Crystal record: AgCoF4 (P213)

The starting structure is that of LiSbF4 (P213), with Sb replaced by Co, and Li replaced by Ag.

Method
VASP relaxed the atoms and the lattice in PBE+U, with PBE PAW potentials (F, Co, Ag), a 520 eV cutoff, Gaussian smearing of 0.05 eV, U = 3.32 eV on Co d and 3×3×3 k-points along the computed cell's own vectors. r2SCAN was run once at that geometry, with no U, from the same starting spins. The spins are collinear and spin–orbit coupling is left out, so no moment has an orbital part. An atom's moment is the part within a sphere round it, so the atoms' moments needn't add up to the cell's. In a test, such moments on V to Ni lay typically 0.2 to 0.4 μB from measured ordered moments. In a test, a search of spin orders like the one below ended with antiparallel spins for three in four known antiferromagnets, and with parallel ones for seven in eight ferromagnets.

Computing times, on virtual CPUs of a shared Intel Xeon server
Method | k-points | Work | Runs | Total CPU time
PBE+U (VASP) | 3×3×3 | 1 cell of 24 atoms, relaxed | 11 | 6.6 h
r2SCAN (VASP) | 3×3×3 | 1 cell of 24 atoms, fixed geometry | 1 | 59 min
A total includes any relaxation, mostly from another method's geometry, and further runs for band edges, spin states, other properties or references, whose cells and meshes can differ.

A machine-learned potential finds that the relaxed structure, once disturbed, distorts and gains about 240 meV per atom or more. The PBE+U formation energy is against the pure elements, each relaxed by the same method but with no U on Co. It includes the fitted corrections of Wang et al. (2021) that the Materials Project uses: −0.462 eV for each F and −1.638 eV for each Co. In a test on known compounds, such values lay typically 0.05 eV per atom from measured enthalpies, and over 0.18 in one case of ten. It doesn't show whether the crystal is stable against other compounds.

Results
Net spin moment of the 24-atom cell: PBE+U gives 16.00 μB, r2SCAN gives 16.00 μB
Formation energy: PBE+U gives −1.596 eV/atom
Volume: PBE+U gives 15.75 Å³ per atom

In PBE+U the state given has parallel spins, and a gap at the computed k-points. Its spins started with sizes of 4 μB on Co. The crystal was first relaxed from a start with parallel spins, and two other patterns of signs were then tried at that geometry. The first state is the one given. The nearest other had antiparallel spins that don't cancel, with a net moment of 8.00 μB for this cell, and lay within 1 meV per atom of Co of it, above or below. So small a difference leaves the true order open. The relaxation kept the symmetry of the atoms and their starting spins. Any distortions of under 0.02 Å were then averaged out.

Structure
The crystal is cubic (P213). Its 24-atom cell in fractional coordinates:
a, b, c = 7.231, 7.231, 7.231 Å; α, β, γ = 90°, 90°, 90°
F 0.9101 0.9192 0.2571
F 0.7429 0.4101 0.5808
F 0.4192 0.2429 0.0899
F 0.4101 0.5808 0.7429
F 0.2429 0.0899 0.4192
F 0.9192 0.2571 0.9101
F 0.0899 0.4192 0.2429
F 0.2571 0.9101 0.9192
F 0.5808 0.7429 0.4101
F 0.5899 0.0808 0.7571
F 0.7571 0.5899 0.0808
F 0.0808 0.7571 0.5899
F 0.3785 0.6215 0.1215
F 0.8785 0.8785 0.8785
F 0.1215 0.3785 0.6215
F 0.6215 0.1215 0.3785
Co 0.6995 0.8005 0.1995
Co 0.8005 0.1995 0.6995
Co 0.3005 0.3005 0.3005
Co 0.1995 0.6995 0.8005
Ag 0.2062 0.7938 0.2938
Ag 0.7062 0.7062 0.7062
Ag 0.2938 0.2062 0.7938
Ag 0.7938 0.2938 0.2062

Spin moments in μB, in the same order of atoms:
PBE+U: 0.20 0.20 0.20 0.20 0.20 0.20 0.20 0.20 0.20 0.20 0.20 0.20 0.07 0.07 0.07 0.07 3.07 3.07 3.07 3.07 0.17 0.17 0.17 0.17
r2SCAN: 0.22 0.22 0.22 0.22 0.22 0.22 0.22 0.22 0.22 0.22 0.22 0.22 0.06 0.06 0.06 0.06 3.03 3.03 3.03 3.03 0.18 0.18 0.18 0.18